Relaxed structures: ZrMoCN

In ZrMoCN, every Zr atom was replaced by Ti or Hf. Each began in the structure of ZrMoCN, and the atoms and the lattice relaxed within its symmetry.

ZrMoCN (P-6), relaxed in PBEsol (our DFT code):
{"group": "P-6", "cell": {"a": 5.299, "c": 5.866}, "sites": [["C", "3j", 0.4297, 0.0174, 0], ["Mo", "1b", 0, 0, 0.5], ["Mo", "2i", "2/3", "1/3", 0.2432], ["N", "3k", 0.3824, 0.0194, 0.5], ["Zr", "1a", 0, 0, 0], ["Zr", "2h", "1/3", "2/3", 0.2528]]}

ZrMoCN (P-6), relaxed in BEEF-vdW (VASP):
{"group": "P-6", "cell": {"a": 5.363, "c": 5.934}, "sites": [["C", "3j", 0.427, 0.017, 0], ["Mo", "1b", 0, 0, 0.5], ["Mo", "2i", "2/3", "1/3", 0.24], ["N", "3k", 0.3796, 0.0176, 0.5], ["Zr", "1a", 0, 0, 0], ["Zr", "2h", "1/3", "2/3", 0.2519]]}

ZrMoCN (P-6), relaxed in r2SCAN+SOC (our DFT code):
{"group": "P-6", "cell": {"a": 5.345, "c": 5.901}, "sites": [["C", "3j", 0.0939, 0.3508, 0], ["Mo", "1f", "2/3", "1/3", 0.5], ["Mo", "2h", "1/3", "2/3", 0.2405], ["N", "3k", 0.0467, 0.3517, 0.5], ["Zr", "1e", "2/3", "1/3", 0], ["Zr", "2g", 0, 0, 0.2522]]}

TiMoCN (P-6), relaxed in r2SCAN (our DFT code):
{"group": "P-6", "cell": {"a": 5.148, "c": 5.662}, "sites": [["C", "3j", 0.4024, 0.0039, 0], ["Mo", "1b", 0, 0, 0.5], ["Mo", "2i", "2/3", "1/3", 0.2419], ["N", "3k", 0.3831, 0.0029, 0.5], ["Ti", "1a", 0, 0, 0], ["Ti", "2h", "1/3", "2/3", 0.2495]]}

TiMoCN (P-6), relaxed in PBEsol (our DFT code):
{"group": "P-6", "cell": {"a": 5.109, "c": 5.632}, "sites": [["C", "3j", 0.4043, 0.003, 0], ["Mo", "1b", 0, 0, 0.5], ["Mo", "2i", "2/3", "1/3", 0.2434], ["N", "3k", 0.385, 0.0028, 0.5], ["Ti", "1a", 0, 0, 0], ["Ti", "2h", "1/3", "2/3", 0.2506]]}

TiMoCN (P-6), relaxed in BEEF-vdW (VASP):
{"group": "P-6", "cell": {"a": 5.172, "c": 5.694}, "sites": [["C", "3j", 0.4027, 0.0037, 0], ["Mo", "1b", 0, 0, 0.5], ["Mo", "2i", "2/3", "1/3", 0.2416], ["N", "3k", 0.3825, 0.0025, 0.5], ["Ti", "1a", 0, 0, 0], ["Ti", "2h", "1/3", "2/3", 0.2493]]}

TiMoCN (P-6), relaxed in r2SCAN+SOC (our DFT code):
{"group": "P-6", "cell": {"a": 5.148, "c": 5.662}, "sites": [["C", "3j", 0.4023, 0.0039, 0], ["Mo", "1b", 0, 0, 0.5], ["Mo", "2i", "2/3", "1/3", 0.2419], ["N", "3k", 0.3831, 0.0029, 0.5], ["Ti", "1a", 0, 0, 0], ["Ti", "2h", "1/3", "2/3", 0.2495]]}

HfMoCN (P-6), relaxed in r2SCAN (our DFT code):
{"group": "P-6", "cell": {"a": 5.31, "c": 5.867}, "sites": [["C", "3j", 0.4219, 0.0151, 0], ["Hf", "1a", 0, 0, 0], ["Hf", "2h", "1/3", "2/3", 0.2517], ["Mo", "1b", 0, 0, 0.5], ["Mo", "2i", "2/3", "1/3", 0.2406], ["N", "3k", 0.3814, 0.0132, 0.5]]}

HfMoCN (P-6), relaxed in PBEsol (our DFT code):
{"group": "P-6", "cell": {"a": 5.271, "c": 5.838}, "sites": [["C", "3j", 0.4248, 0.0153, 0], ["Hf", "1a", 0, 0, 0], ["Hf", "2h", "1/3", "2/3", 0.2522], ["Mo", "1b", 0, 0, 0.5], ["Mo", "2i", "2/3", "1/3", 0.2431], ["N", "3k", 0.3834, 0.0148, 0.5]]}

HfMoCN (P-6), relaxed in BEEF-vdW (VASP):
{"group": "P-6", "cell": {"a": 5.328, "c": 5.902}, "sites": [["C", "3j", 0.4225, 0.0147, 0], ["Hf", "1a", 0, 0, 0], ["Hf", "2h", "1/3", "2/3", 0.2516], ["Mo", "1b", 0, 0, 0.5], ["Mo", "2i", "2/3", "1/3", 0.2403], ["N", "3k", 0.3811, 0.012, 0.5]]}

HfMoCN (P-6), relaxed in r2SCAN+SOC (our DFT code):
{"group": "P-6", "cell": {"a": 5.309, "c": 5.865}, "sites": [["C", "3j", 0.4214, 0.0149, 0], ["Hf", "1a", 0, 0, 0], ["Hf", "2h", "1/3", "2/3", 0.2516], ["Mo", "1b", 0, 0, 0.5], ["Mo", "2i", "2/3", "1/3", 0.2405], ["N", "3k", 0.3814, 0.013, 0.5]]}

TiMoCN (P-6), held on the lattice of ZrMoCN, relaxed in r2SCAN (our DFT code):
{"group": "P-6", "cell": {"a": 5.345, "c": 5.901}, "sites": [["C", "3j", 0.4024, 0.0076, 0], ["Mo", "1b", 0, 0, 0.5], ["Mo", "2i", "2/3", "1/3", 0.2368], ["N", "3k", 0.3744, 0.0056, 0.5], ["Ti", "1a", 0, 0, 0], ["Ti", "2h", "1/3", "2/3", 0.2467]]}

TiMoCN (P-6), held on the lattice of ZrMoCN, relaxed in PBEsol (our DFT code):
{"group": "P-6", "cell": {"a": 5.299, "c": 5.866}, "sites": [["C", "3j", 0.4048, 0.0068, 0], ["Mo", "1b", 0, 0, 0.5], ["Mo", "2i", "2/3", "1/3", 0.2394], ["N", "3k", 0.3776, 0.0062, 0.5], ["Ti", "1a", 0, 0, 0], ["Ti", "2h", "1/3", "2/3", 0.2481]]}

TiMoCN (P-6), held on the lattice of ZrMoCN, relaxed in BEEF-vdW (VASP):
{"group": "P-6", "cell": {"a": 5.363, "c": 5.934}, "sites": [["C", "3j", 0.0694, 0.3405, 0], ["Mo", "1f", "2/3", "1/3", 0.5], ["Mo", "2h", "1/3", "2/3", 0.2364], ["N", "3k", 0.0404, 0.3381, 0.5], ["Ti", "1e", "2/3", "1/3", 0], ["Ti", "2g", 0, 0, 0.2466]]}

TiMoCN (P-6), held on the lattice of ZrMoCN, relaxed in r2SCAN+SOC (our DFT code):
{"group": "P-6", "cell": {"a": 5.345, "c": 5.901}, "sites": [["C", "3j", 0.4024, 0.0075, 0], ["Mo", "1b", 0, 0, 0.5], ["Mo", "2i", "2/3", "1/3", 0.2368], ["N", "3k", 0.3744, 0.0056, 0.5], ["Ti", "1a", 0, 0, 0], ["Ti", "2h", "1/3", "2/3", 0.2467]]}
